Relaxed structures: Fe6CoPdNi2

The amount of Ga in Fe6CoPdNi2 was varied, by putting it in place of one Fe atom (site 6 of 6) in cells of 20 and 10 atoms. In each cell the atoms and the lattice relaxed.

Ga substituting for Fe (site 6 of 6) in Fe6CoPdNi2 (P4mm), 8.33% Ga, spin-polarized, relaxed in r2SCAN (VASP):
20
Lattice="-2.6651 2.6651 0 -2.6651 -2.6651 0 2.6651 0 16.9018" pbc="T T T"
Ga -1.333 -1.333 0.128
Fe -1.333 1.333 0.157
Fe -2.665 0 1.85
Fe 0 0 1.85
Co -1.333 -1.333 3.395
Co -1.333 1.333 3.394
Fe -2.665 0 4.908
Fe 0 0 4.908
Ni -1.333 -1.333 6.499
Ni -1.333 1.333 6.502
Fe -2.665 0 8.193
Fe 0 0 8.193
Pd -1.333 -1.333 10.094
Pd -1.333 1.333 10.097
Fe -2.665 0 12.002
Fe 0 0 12.002
Ni -1.333 -1.333 13.67
Ni -1.333 1.333 13.671
Fe -2.665 0 15.3
Fe 0 0 15.3

Ga substituting for Fe (site 6 of 6) in Fe6CoPdNi2 (P4mm), 8.33% Ga, spin-polarized, relaxed in PBEsol (VASP):
20
Lattice="-2.5671 2.5671 0 -2.5671 -2.5671 0 2.5671 0 17.3715" pbc="T T T"
Ga -1.284 -1.284 0.086
Fe -1.284 1.284 0.116
Fe -2.567 0 1.837
Fe 0 0 1.837
Co -1.284 -1.284 3.429
Co -1.284 1.284 3.44
Fe -2.567 0 5.09
Fe 0 0 5.09
Ni -1.284 -1.284 6.78
Ni -1.284 1.284 6.781
Fe -2.567 0 8.475
Fe 0 0 8.475
Pd -1.284 -1.284 10.396
Pd -1.284 1.284 10.401
Fe -2.567 0 12.326
Fe 0 0 12.326
Ni -1.284 -1.284 14.026
Ni -1.284 1.284 14.03
Fe -2.567 0 15.701
Fe 0 0 15.701

Ga substituting for Fe (site 6 of 6) in Fe6CoPdNi2 (P4mm), 16.7% Ga, spin-polarized, relaxed in r2SCAN (VASP):
10
Lattice="2.6465 0 0 0 2.6465 0 0 0 17.3487" pbc="T T T"
Ga 1.323 1.323 0.125
Fe 0 0 1.991
Co 1.323 1.323 3.61
Fe 0 0 5.111
Ni 1.323 1.323 6.718
Fe 0 0 8.421
Pd 1.323 1.323 10.334
Fe 0 0 12.249
Ni 1.323 1.323 13.92
Fe 0 0 15.59

Ga substituting for Fe (site 6 of 6) in Fe6CoPdNi2 (P4mm), 16.7% Ga, spin-polarized, relaxed in PBEsol (VASP):
10
Lattice="2.5612 0 0 0 2.5612 0 0 0 17.5464" pbc="T T T"
Ga 1.281 1.281 0.098
Fe 0 0 1.896
Co 1.281 1.281 3.5
Fe 0 0 5.164
Ni 1.281 1.281 6.864
Fe 0 0 8.561
Pd 1.281 1.281 10.493
Fe 0 0 12.432
Ni 1.281 1.281 14.138
Fe 0 0 15.813
